Relaxed structures: HgZn3SSe3

In HgZn3SSe3, a fraction x of the Zn atoms was replaced by Cd. Every composition used one cell of 8 atoms with 3 of these sites, and the atoms and the lattice relaxed.

HgZn3SSe3 (Cm), relaxed in LDA (SIESTA):
{"group": "Cm", "cell": {"a": 13.298, "b": 3.98, "c": 6.977, "beta": 100.03}, "sites": [["Hg", "2a", 0.2517, 0, 0.7655], ["S", "2a", 0.1867, 0, 0.0822], ["Se", "2a", 0.1789, 0.5, 0.5402], ["Se", "2a", 0.4316, 0.5, 0.3039], ["Se", "2a", 0.4517, 0, 0.8191], ["Zn", "2a", 0.0104, 0, 0.01], ["Zn", "2a", 0.2451, 0.5, 0.2378], ["Zn", "2a", 0.4938, 0, 0.4913]]}

HgZn2CdSSe3 (Cm), relaxed in PBEsol (our DFT code):
{"group": "Cm", "cell": {"a": 13.615, "b": 4.066, "c": 7.136, "beta": 99.73}, "sites": [["Cd", "2a", 0.011, 0, 0.0131], ["Hg", "2a", 0.2466, 0, 0.7545], ["S", "2a", 0.199, 0, 0.085], ["Se", "2a", 0.1758, 0.5, 0.5358], ["Se", "2a", 0.4309, 0.5, 0.3227], ["Se", "2a", 0.4434, 0, 0.8021], ["Zn", "2a", 0.249, 0.5, 0.2439], ["Zn", "2a", 0.4943, 0, 0.493]]}

HgZn2CdSSe3 (Cm), relaxed in r2SCAN (our DFT code):
{"group": "Cm", "cell": {"a": 13.71, "b": 4.092, "c": 7.194, "beta": 99.71}, "sites": [["Cd", "2a", 0.011, 0, 0.0135], ["Hg", "2a", 0.2465, 0, 0.7538], ["S", "2a", 0.1993, 0, 0.0855], ["Se", "2a", 0.1754, 0.5, 0.5347], ["Se", "2a", 0.4308, 0.5, 0.3232], ["Se", "2a", 0.4437, 0, 0.8017], ["Zn", "2a", 0.2493, 0.5, 0.2444], ["Zn", "2a", 0.494, 0, 0.4932]]}

HgZn2CdSSe3 (Cm), relaxed in LDA (SIESTA):
{"group": "Cm", "cell": {"a": 13.551, "b": 4.047, "c": 7.1, "beta": 99.69}, "sites": [["Cd", "2a", 0.0123, 0, 0.0112], ["Hg", "2a", 0.2447, 0, 0.7569], ["S", "2a", 0.1989, 0, 0.0864], ["Se", "2a", 0.1765, 0.5, 0.5365], ["Se", "2a", 0.4317, 0.5, 0.3203], ["Se", "2a", 0.4423, 0, 0.8028], ["Zn", "2a", 0.2495, 0.5, 0.2429], ["Zn", "2a", 0.4942, 0, 0.493]]}

HgZnCd2SSe3 (Cm), relaxed in PBEsol (our DFT code):
{"group": "Cm", "cell": {"a": 13.825, "b": 4.174, "c": 7.27, "beta": 99.81}, "sites": [["Cd", "2a", 0.2433, 0.5, 0.2328], ["Cd", "2a", 0.4966, 0, 0.4997], ["Hg", "2a", 0.2542, 0, 0.7662], ["S", "2a", 0.1764, 0, 0.0607], ["Se", "2a", 0.1891, 0.5, 0.561], ["Se", "2a", 0.4363, 0.5, 0.2916], ["Se", "2a", 0.448, 0, 0.8351], ["Zn", "2a", 0.0062, 0, 0.0029]]}

HgZnCd2SSe3 (Cm), relaxed in r2SCAN (our DFT code):
{"group": "Cm", "cell": {"a": 13.935, "b": 4.205, "c": 7.329, "beta": 99.79}, "sites": [["Cd", "2a", 0.2432, 0.5, 0.2326], ["Cd", "2a", 0.4967, 0, 0.4996], ["Hg", "2a", 0.2547, 0, 0.7664], ["S", "2a", 0.1757, 0, 0.0605], ["Se", "2a", 0.1892, 0.5, 0.561], ["Se", "2a", 0.4362, 0.5, 0.2912], ["Se", "2a", 0.4483, 0, 0.8354], ["Zn", "2a", 0.006, 0, 0.0033]]}

HgCd3SSe3 (Cm), relaxed in PBEsol (our DFT code):
{"group": "Cm", "cell": {"a": 14.137, "b": 4.265, "c": 7.384, "beta": 100.06}, "sites": [["Cd", "2a", 0.0072, 0, 0.0028], ["Cd", "2a", 0.2466, 0.5, 0.2389], ["Cd", "2a", 0.4975, 0, 0.4995], ["Hg", "2a", 0.2485, 0, 0.7584], ["S", "2a", 0.1886, 0, 0.066], ["Se", "2a", 0.1865, 0.5, 0.5591], ["Se", "2a", 0.4355, 0.5, 0.3083], ["Se", "2a", 0.4395, 0, 0.8172]]}

HgCd3SSe3 (Cm), relaxed in r2SCAN (our DFT code):
{"group": "Cm", "cell": {"a": 14.257, "b": 4.302, "c": 7.447, "beta": 100.06}, "sites": [["Cd", "2a", 0.0069, 0, 0.0028], ["Cd", "2a", 0.2468, 0.5, 0.2389], ["Cd", "2a", 0.4974, 0, 0.4995], ["Hg", "2a", 0.2486, 0, 0.7581], ["S", "2a", 0.1885, 0, 0.0661], ["Se", "2a", 0.1865, 0.5, 0.5589], ["Se", "2a", 0.4356, 0.5, 0.3085], ["Se", "2a", 0.4396, 0, 0.8172]]}

HgCd3SSe3 (Cm), relaxed in LDA (SIESTA):
{"group": "Cm", "cell": {"a": 14.018, "b": 4.236, "c": 7.326, "beta": 100.0}, "sites": [["Cd", "2a", 0.008, 0, 0.0019], ["Cd", "2a", 0.2468, 0.5, 0.2382], ["Cd", "2a", 0.4975, 0, 0.4988], ["Hg", "2a", 0.2472, 0, 0.7599], ["S", "2a", 0.1888, 0, 0.0682], ["Se", "2a", 0.1867, 0.5, 0.5585], ["Se", "2a", 0.4358, 0.5, 0.3074], ["Se", "2a", 0.4392, 0, 0.817]]}
